Relaxed structures: SnGeSi6

In SnGeSi6 at 6 GPa, every Si atom was replaced by C or Pb. Each began in the structure of SnGeSi6, and the atoms and the lattice relaxed at 6 GPa within its symmetry.

SnGeC6 (P-42m), at 6 GPa, relaxed in PBEsol (VASP):
{"group": "P-42m", "cell": {"a": 4.068, "c": 4.405}, "sites": [["C", "2f", 0, 0.5, 0.5], ["C", "4n", 0.2413, 0.2413, 0.3125], ["Ge", "1a", 0, 0, 0], ["Sn", "1d", 0.5, 0.5, 0]]}

SnGePb6 (P-42m), at 6 GPa, relaxed in PBEsol (VASP):
{"group": "P-42m", "cell": {"a": 6.395, "c": 6.502}, "sites": [["Ge", "1a", 0, 0, 0], ["Pb", "2f", 0, 0.5, 0.5], ["Pb", "4n", 0.2407, 0.2407, 0.2345], ["Sn", "1d", 0.5, 0.5, 0]]}
